Relaxed structures: MnFe2Al

In MnFe2Al, one Al atom in 8 was replaced by Ag or Au. All runs used one cell of 32 atoms, in which the atoms and the lattice relaxed.

MnFe2Al (Fm-3m), spin-polarized, not the ground state, relaxed in r2SCAN+rVV10:
{"group": "Fm-3m", "cell": {"a": 5.818}, "sites": [["Al", "4b", 0, 0, 0.5], ["Fe", "8c", 0.25, 0.25, 0.25], ["Mn", "4a", 0, 0, 0]]}

Ag substituting for Al in MnFe2Al (Fm-3m), 1 in 8, spin-polarized, not the ground state, relaxed in r2SCAN:
{"group": "Fm-3m", "cell": {"a": 11.747}, "sites": [["Ag", "4b", 0, 0, 0.5], ["Al", "4a", 0, 0, 0], ["Al", "24d", 0, 0.25, 0.25], ["Fe", "32f", 0.1256, 0.1256, 0.1256], ["Fe", "32f", 0.1265, 0.1265, 0.3735], ["Mn", "8c", 0.25, 0.25, 0.25], ["Mn", "24e", 0, 0, 0.2445]]}

Ag substituting for Al in MnFe2Al (Fm-3m), 1 in 8, spin-polarized, not the ground state, relaxed in PBEsol:
{"group": "Fm-3m", "cell": {"a": 11.25}, "sites": [["Ag", "4b", 0, 0, 0.5], ["Al", "4a", 0, 0, 0], ["Al", "24d", 0, 0.25, 0.25], ["Fe", "32f", 0.1239, 0.1239, 0.1239], ["Fe", "32f", 0.1287, 0.1287, 0.3713], ["Mn", "8c", 0.25, 0.25, 0.25], ["Mn", "24e", 0, 0, 0.2507]]}

Ag substituting for Al in MnFe2Al (Fm-3m), 1 in 8, spin-polarized, not the ground state, relaxed in r2SCAN+rVV10:
{"group": "Fm-3m", "cell": {"a": 11.702}, "sites": [["Ag", "4b", 0, 0, 0.5], ["Al", "4a", 0, 0, 0], ["Al", "24d", 0, 0.25, 0.25], ["Fe", "32f", 0.1256, 0.1256, 0.1256], ["Fe", "32f", 0.1265, 0.1265, 0.3735], ["Mn", "8c", 0.25, 0.25, 0.25], ["Mn", "24e", 0, 0, 0.2449]]}

Au substituting for Al in MnFe2Al (Fm-3m), 1 in 8, spin-polarized, not the ground state, relaxed in r2SCAN:
{"group": "Fm-3m", "cell": {"a": 11.751}, "sites": [["Al", "4a", 0, 0, 0], ["Al", "24d", 0, 0.25, 0.25], ["Au", "4b", 0, 0, 0.5], ["Fe", "32f", 0.1255, 0.1255, 0.1255], ["Fe", "32f", 0.1268, 0.1268, 0.3732], ["Mn", "8c", 0.25, 0.25, 0.25], ["Mn", "24e", 0, 0, 0.2446]]}

Au substituting for Al in MnFe2Al (Fm-3m), 1 in 8, spin-polarized, not the ground state, relaxed in PBEsol:
{"group": "Fm-3m", "cell": {"a": 11.259}, "sites": [["Al", "4a", 0, 0, 0], ["Al", "24d", 0, 0.25, 0.25], ["Au", "4b", 0, 0, 0.5], ["Fe", "32f", 0.1239, 0.1239, 0.1239], ["Fe", "32f", 0.1292, 0.1292, 0.3708], ["Mn", "8c", 0.25, 0.25, 0.25], ["Mn", "24e", 0, 0, 0.2507]]}

Au substituting for Al in MnFe2Al (Fm-3m), 1 in 8, spin-polarized, not the ground state, relaxed in r2SCAN+rVV10:
{"group": "Fm-3m", "cell": {"a": 11.708}, "sites": [["Al", "4a", 0, 0, 0], ["Al", "24d", 0, 0.25, 0.25], ["Au", "4b", 0, 0, 0.5], ["Fe", "32f", 0.1255, 0.1255, 0.1255], ["Fe", "32f", 0.1268, 0.1268, 0.3732], ["Mn", "8c", 0.25, 0.25, 0.25], ["Mn", "24e", 0, 0, 0.245]]}
